Relaxed structures: MgTi2Sn

The amount of Pb in MgTi2Sn was varied, by putting it in place of one Mg atom in cells of 32 and 16 atoms. In each cell the atoms and the lattice relaxed.

MgTi2Sn (P4/mmm), relaxed in r2SCAN-L (VASP):
{"group": "P4/mmm", "cell": {"a": 4.134, "c": 4.342}, "sites": [["Mg", "1a", 0, 0, 0], ["Sn", "1c", 0.5, 0.5, 0], ["Ti", "2e", 0, 0.5, 0.5]]}

MgTi2Sn (P4/mmm), relaxed in HISS (our DFT code):
{"group": "P4/mmm", "cell": {"a": 4.152, "c": 4.29}, "sites": [["Mg", "1a", 0, 0, 0], ["Sn", "1c", 0.5, 0.5, 0], ["Ti", "2e", 0, 0.5, 0.5]]}

Pb substituting for Mg in MgTi2Sn (P4/mmm), 12.5% Pb, relaxed in r2SCAN (our DFT code):
{"group": "I4/mmm", "cell": {"a": 11.841, "c": 8.585}, "sites": [["Mg", "2b", 0, 0, 0.5], ["Mg", "4c", 0, 0.5, 0], ["Mg", "8h", 0.2486, 0.2486, 0.5], ["Pb", "2a", 0, 0, 0], ["Sn", "8i", 0, 0.26, 0], ["Sn", "8j", 0, 0.249, 0.5], ["Ti", "16k", 0.1255, 0.3745, 0.25], ["Ti", "16m", 0.125, 0.125, 0.2469]]}

Pb substituting for Mg in MgTi2Sn (P4/mmm), 12.5% Pb, relaxed in PBEsol (our DFT code):
{"group": "I4/mmm", "cell": {"a": 11.735, "c": 8.524}, "sites": [["Mg", "2b", 0, 0, 0.5], ["Mg", "4c", 0, 0.5, 0], ["Mg", "8h", 0.2487, 0.2487, 0.5], ["Pb", "2a", 0, 0, 0], ["Sn", "8i", 0, 0.2598, 0], ["Sn", "8j", 0, 0.2489, 0.5], ["Ti", "16k", 0.1254, 0.3746, 0.25], ["Ti", "16m", 0.1253, 0.1253, 0.2465]]}

Pb substituting for Mg in MgTi2Sn (P4/mmm), 12.5% Pb, relaxed in r2SCAN+SOC (our DFT code):
{"group": "I4/mmm", "cell": {"a": 11.848, "c": 8.567}, "sites": [["Mg", "2b", 0, 0, 0.5], ["Mg", "4c", 0, 0.5, 0], ["Mg", "8h", 0.2484, 0.2484, 0.5], ["Pb", "2a", 0, 0, 0], ["Sn", "8i", 0, 0.2602, 0], ["Sn", "8j", 0, 0.2489, 0.5], ["Ti", "16k", 0.1255, 0.3745, 0.25], ["Ti", "16m", 0.1249, 0.1249, 0.2463]]}

Pb substituting for Mg in MgTi2Sn (P4/mmm), 12.5% Pb, relaxed in r2SCAN-L (VASP):
{"group": "I4/mmm", "cell": {"a": 11.816, "c": 8.612}, "sites": [["Mg", "2b", 0, 0, 0.5], ["Mg", "4c", 0, 0.5, 0], ["Mg", "8h", 0.2493, 0.2493, 0.5], ["Pb", "2a", 0, 0, 0], ["Sn", "8i", 0, 0.26, 0], ["Sn", "8j", 0, 0.2493, 0.5], ["Ti", "16k", 0.1254, 0.3746, 0.25], ["Ti", "16m", 0.1253, 0.1253, 0.2481]]}

Pb substituting for Mg in MgTi2Sn (P4/mmm), 12.5% Pb, relaxed in HSE06 (our DFT code):
{"group": "I4/mmm", "cell": {"a": 11.827, "c": 8.548}, "sites": [["Mg", "2b", 0, 0, 0.5], ["Mg", "4c", 0, 0.5, 0], ["Mg", "8h", 0.2487, 0.2487, 0.5], ["Pb", "2a", 0, 0, 0], ["Sn", "8i", 0, 0.2593, 0], ["Sn", "8j", 0, 0.2496, 0.5], ["Ti", "16k", 0.1255, 0.3745, 0.25], ["Ti", "16m", 0.1248, 0.1248, 0.2485]]}

Pb substituting for Mg in MgTi2Sn (P4/mmm), 12.5% Pb, relaxed in HISS (our DFT code):
{"group": "I4/mmm", "cell": {"a": 11.789, "c": 8.57}, "sites": [["Mg", "2b", 0, 0, 0.5], ["Mg", "4c", 0, 0.5, 0], ["Mg", "8h", 0.2485, 0.2485, 0.5], ["Pb", "2a", 0, 0, 0], ["Sn", "8i", 0, 0.2592, 0], ["Sn", "8j", 0, 0.2498, 0.5], ["Ti", "16k", 0.1248, 0.3752, 0.25], ["Ti", "16m", 0.1241, 0.1241, 0.2483]]}

Pb substituting for Mg in MgTi2Sn (P4/mmm), 25% Pb, relaxed in r2SCAN (our DFT code):
{"group": "I4/mmm", "cell": {"a": 8.436, "c": 8.519}, "sites": [["Mg", "2b", 0, 0, 0.5], ["Mg", "4c", 0, 0.5, 0], ["Pb", "2a", 0, 0, 0], ["Sn", "8h", 0.2384, 0.2384, 0.5], ["Ti", "16n", 0, 0.2508, 0.2449]]}

Pb substituting for Mg in MgTi2Sn (P4/mmm), 25% Pb, relaxed in PBEsol (our DFT code):
{"group": "I4/mmm", "cell": {"a": 8.382, "c": 8.417}, "sites": [["Mg", "2b", 0, 0, 0.5], ["Mg", "4c", 0, 0.5, 0], ["Pb", "2a", 0, 0, 0], ["Sn", "8h", 0.2383, 0.2383, 0.5], ["Ti", "16n", 0, 0.2511, 0.2443]]}

Pb substituting for Mg in MgTi2Sn (P4/mmm), 25% Pb, relaxed in r2SCAN+SOC (our DFT code):
{"group": "I4/mmm", "cell": {"a": 8.437, "c": 8.503}, "sites": [["Mg", "2b", 0, 0, 0.5], ["Mg", "4c", 0, 0.5, 0], ["Pb", "2a", 0, 0, 0], ["Sn", "8h", 0.2381, 0.2381, 0.5], ["Ti", "16n", 0, 0.2506, 0.2443]]}

Pb substituting for Mg in MgTi2Sn (P4/mmm), 25% Pb, relaxed in r2SCAN-L (VASP):
{"group": "I4/mmm", "cell": {"a": 8.428, "c": 8.532}, "sites": [["Mg", "2b", 0, 0, 0.5], ["Mg", "4c", 0, 0.5, 0], ["Pb", "2a", 0, 0, 0], ["Sn", "8h", 0.2382, 0.2382, 0.5], ["Ti", "16n", 0, 0.2511, 0.2449]]}

Pb substituting for Mg in MgTi2Sn (P4/mmm), 25% Pb, relaxed in HSE06 (our DFT code):
{"group": "I4/mmm", "cell": {"a": 8.398, "c": 8.531}, "sites": [["Mg", "2b", 0, 0, 0.5], ["Mg", "4c", 0, 0.5, 0], ["Pb", "2a", 0, 0, 0], ["Sn", "8h", 0.2394, 0.2394, 0.5], ["Ti", "16n", 0, 0.2503, 0.246]]}

Pb substituting for Mg in MgTi2Sn (P4/mmm), 25% Pb, relaxed in HISS (our DFT code):
{"group": "I4/mmm", "cell": {"a": 8.367, "c": 8.551}, "sites": [["Mg", "2b", 0, 0, 0.5], ["Mg", "4c", 0, 0.5, 0], ["Pb", "2a", 0, 0, 0], ["Sn", "8h", 0.2402, 0.2402, 0.5], ["Ti", "16n", 0, 0.2484, 0.2471]]}
